Crystal record: PtTlF6 (C2/m)

PtTlF6 was built from PtInF6 (C2/m) by replacing In by Tl.

The geometry is from r2SCAN+rVV10 (500 eV cutoff) under symmetry constraints. Values from rVV10 follow a separate relaxation.

Computing times, on virtual CPUs of a shared AMD EPYC server
Method | k-points | One run
r2SCAN+rVV10 | 9×9×8 | 74 s on 1 CPU
rVV10 | 9×9×8 | 53 s on 1 CPU
r2SCAN | 9×9×8 | 50 s on 1 CPU
HSE06 | 7×7×7 | 56 s on 4 CPUs
One run is the wall time to compute the 8-atom cell from scratch, at fixed geometry with those k-points, plus any analysis of its bands, orbitals and charges, which differs between methods.

An atom moved by 0.9 Å as the cell relaxed, so its bonds may not be those that it was built with. The cell's proportions changed by 33% as it relaxed. To within 0.02 Å, the relaxed crystal has the higher symmetry R-3m. A machine-learned potential finds that this structure, once disturbed, distorts and gains at least 8 meV per atom. In a test of crystals so near a higher symmetry, about one in twenty had stopped over 1 meV per atom short of its minimum. The density of states is a broadened average over interpolated bands, and can be 20% or more from the value at the Fermi level itself.

data_PtTlF6
_symmetry_space_group_name_H-M 'C2/m'
_symmetry_Int_Tables_number 12
_cell_length_a 6.258
_cell_length_b 7.245
_cell_length_c 4.788
_cell_angle_alpha 90
_cell_angle_beta 102.98
_cell_angle_gamma 90
loop_
_atom_site_label
_atom_site_fract_x
_atom_site_fract_y
_atom_site_fract_z
F1 0.7057 0 0.0589
F2 0.1175 0.1769 0.2945
Tl1 0 0.5 0.5
Pt1 0 0 0

Property | r2SCAN+rVV10 | rVV10
Formation energy (eV/atom) | −1.709 | −1.625
Volume per atom (Å³) | 13.22 | 14.12
Bulk modulus (GPa) | n/a | 42
Density of states at E_F (states/eV per atom) | 0.23 | 0.27
Shear modulus (GPa) | n/a | 17
Highest phonon at Γ (cm⁻¹) | 598 | 543

It has no band gap in r2SCAN+rVV10, and the states at the Fermi level are mainly Tl s and F p. It has none in HSE06 either.

At 0 K, r2SCAN+rVV10 finds it unstable, with imaginary vibration at the zone centre (down to 74i cm⁻¹).